Computed properties of Ti2WMoTe8 (P-6m2)

The starting structure is that of MoTe2 (P6_3/mmc), with 1/2 of the Mo replaced by Ti and 1/4 of the Mo replaced by W in one ordered arrangement.

How was it computed?
The geometry is from rev-vdW-DF2 (Quantum ESPRESSO, 50 Ry cutoff) under symmetry constraints. Single-point runs followed with r2SCAN+rVV10 (VASP).

Computing times, on virtual CPUs of a shared server
Method | k-points | One run
rev-vdW-DF2 (Quantum ESPRESSO) | 10×10×1 | 3.1 min on 8 CPUs
r2SCAN+rVV10 (VASP) | 10×10×1 | not given
One run is the wall time to compute the 12-atom cell from scratch, at fixed geometry with those k-points, plus any analysis of its bands, orbitals and charges, which differs between methods.

The density of states is a broadened average over interpolated bands, and can be 20% or more from the value at the Fermi level itself. The k-mesh alone can make changes of about 3% in the density of states, so its trend here is hardly resolved.

What does the calculation predict?
Formation energy (eV/atom): rev-vdW-DF2 gives −0.350
Volume per atom (Å³): rev-vdW-DF2 gives 26.33
Density of states within 0.4 eV of E_F (states/eV per atom): rev-vdW-DF2 gives 0.42, r2SCAN+rVV10 gives 0.33

It has no band gap in rev-vdW-DF2, and the states at the Fermi level are mainly Ti d and Te p.

Where are the atoms?
The crystal is hexagonal (P-6m2). Its primitive cell in extended XYZ format, in Å:
12
Lattice="3.1499 0 -1.8186 -3.1499 0 -1.8186 0 27.5838 0" pbc="T T T"
Ti -1.05 6.908 -1.819
Ti -1.05 20.676 -1.819
Mo 0 13.792 0
Te 0 5.105 0
Te -1.05 25.796 -1.819
Te -1.05 1.788 -1.819
Te 0 8.71 0
Te 0 18.873 0
Te -1.05 12.01 -1.819
Te -1.05 15.574 -1.819
Te 0 22.478 0
W 0 0 0